FeCo2Pt (P4/mmm)

This crystal was built from FeCo2Ni (P4/mmm; itself made from FePt2Ni by substitution) by replacing Ni by Pt.

VASP relaxed the cell in PBEsol, with PBE PAW potentials (Fe, Co, Pt), a 450 eV cutoff, Gaussian smearing of 0.1 eV. That geometry also served for r2SCAN-L (VASP). A copy was also relaxed with the machine-learned potential MACE-MPA-0.

Computing times, on virtual CPUs of a shared AMD EPYC server
Method | k-points | One run
PBEsol (VASP) | 10×10×10 | not given
r2SCAN-L (VASP) | 10×10×10 | not given
r2SCAN (GPAW) | 10×10×10 | 9 min on 8 CPUs
RPA@PBEsol (VASP) | n/a | not given
MACE-MPA-0 | n/a | under 1 s on 1 CPU
PBEsol+DMFT (w2dynamics) | 18×18×18 | not given
One run is the wall time to compute the 4-atom cell from scratch, at fixed geometry with those k-points, plus any analysis of its bands, orbitals and charges, which differs between methods. The RPA's time for a cell covers about twenty starts of its program, on the primitive cell and several k-meshes, which count as one run. DMFT's k-points and times are for primitive cells, which can have fewer atoms, and one run covers its bands and all the iterations of its loop.

The anisotropy is the energy with the spins across an axis, as a mean over such directions, less that with them along it. Here that axis is the crystal's main axis of symmetry. It is the spin-orbit part alone, with no dipolar or shape energy, for a perfectly ordered crystal at 0 K, from the magnetic force theorem on a finer k-mesh than the one listed (in the first method, 18×18×18). In tests on 17 metals, PBEsol gave the measured sign for 16, but came within a factor of two for only 10. r2SCAN-L is an orbital-free form of r2SCAN, which takes the density's Laplacian in place of the kinetic energy density. The spins were started parallel, and another order may lie lower.

The crystal is tetragonal (P4/mmm). Its primitive cell in extended XYZ format, in Å:
4
Lattice="3.6309 0 0 0 3.6309 0 0 0 3.6159" pbc="T T T"
Fe 0 0 0
Co 1.815 0 1.808
Co 0 1.815 1.808
Pt 1.815 1.815 0

Method | Formation energy (eV/atom) | Spin moment per atom (μB) | Volume per atom (Å³) | Magnetocrystalline anisotropy (positive for an easy axis), in meV/atom
PBEsol | −0.084 | 1.59 | 11.92 | 0.017
MACE-MPA-0 | −0.099 | n/a | 12.63 | n/a
r2SCAN-L | n/a | 1.65 | n/a | n/a

It has no band gap in PBEsol, and the states at the Fermi level are mainly Co d. With levels on about a quarter more k-points along each axis than its usual fine mesh, PBEsol gives a magnetocrystalline anisotropy (positive for an easy axis) of 0.005 meV/atom. Dynamical mean-field theory (PBEsol+DMFT in w2dynamics; U = 7.3 eV and J = 0.88 eV on Co d; U = 6.6 eV and J = 0.82 eV on Fe d) describes the paramagnet at 600 K. Such results depend on U and J. The paramagnet is a bad metal, in which d electrons of Fe scatter too strongly to form quasiparticles, so it has no mass enhancement. It has unscreened d moments of up to 2.3 μB.

At 0 K, PBEsol finds no imaginary vibration at the zone centre. The RPA's numerical error is about 5 meV per atom in a crystal with a clear gap and 15 in one without (40 in a magnetic metal), or at times three times that, so it doesn't resolve smaller differences. Its formation energies count from magnetic elements whose own energies can be 0.1 to 0.2 eV per atom off. In RPA@PBEsol (VASP), at the PBEsol geometry and so with some strain energy, this crystal's formation energy from the elements is −0.143 eV/atom.